Relaxed structures: BaSnGe2

Films of BaSnGe2 with (001) faces were cut to different thicknesses. Each has the bulk's composition, and bare surfaces. Indices refer to the conventional cell of the ordered crystal (Cmcm). The in-plane lattice was held at the bulk's, and all atoms relaxed.

BaSnGe2 (Cmcm), relaxed in LDA:
{"group": "Cmcm", "cell": {"a": 6.953, "b": 11.721, "c": 5.051}, "sites": [["Ba", "4c", 0, 0.3447, 0.75], ["Ge", "8g", 0.1897, 0.0683, 0.75], ["Sn", "4c", 0, 0.1434, 0.25]]}

The (001) surface of BaSnGe2 (Cmcm), 5.2 Å film, relaxed in LDA:
8
Lattice="6.8144 -0.0245 0 -3.2457 5.9919 0 0 0 15.5997" pbc="T T F"
Sn 5.37 0.839 6.393
Ba 0.197 3.933 6.51
Ge 1.473 0.666 6.86
Ge 3.679 4.354 6.86
Ge -0.11 1.613 8.74
Ge 2.096 5.301 8.74
Ba 3.372 2.034 9.09
Sn -1.801 5.128 9.207

The (001) surface of BaSnGe2 (Cmcm), 7.8 Å film, relaxed in LDA:
12
Lattice="6.8144 -0.0245 0 -3.2457 5.9919 0 0 0 18.1994" pbc="T T F"
Sn 5.552 0.73 5.908
Ge 1.257 0.81 6.736
Ba 0.182 3.942 6.674
Ge 3.45 4.477 6.736
Ge 0.032 1.522 9.1
Ba 3.431 1.999 9.1
Sn -1.78 5.115 9.1
Ge 2.243 5.219 9.1
Ge 1.257 0.81 11.463
Ba 0.182 3.942 11.526
Ge 3.45 4.477 11.463
Sn 5.552 0.73 12.292

The (001) surface of BaSnGe2 (Cmcm), 10.4 Å film, relaxed in LDA:
16
Lattice="6.8144 -0.0245 0 -3.2457 5.9919 0 0 0 20.7991" pbc="T T F"
Sn 5.441 0.797 6.537
Ge 1.358 0.679 6.66
Ba 0.227 3.915 6.733
Ge 3.613 4.449 6.66
Ge -0.001 1.536 9.068
Ge 2.215 5.242 9.068
Ba 3.36 2.041 9.209
Sn -1.822 5.14 9.152
Sn 5.39 0.827 11.648
Ba 0.209 3.926 11.59
Ge 1.354 0.725 11.731
Ge 3.57 4.432 11.731
Ge -0.044 1.518 14.139
Ba 3.342 2.052 14.066
Ge 2.21 5.288 14.139
Sn -1.872 5.171 14.263
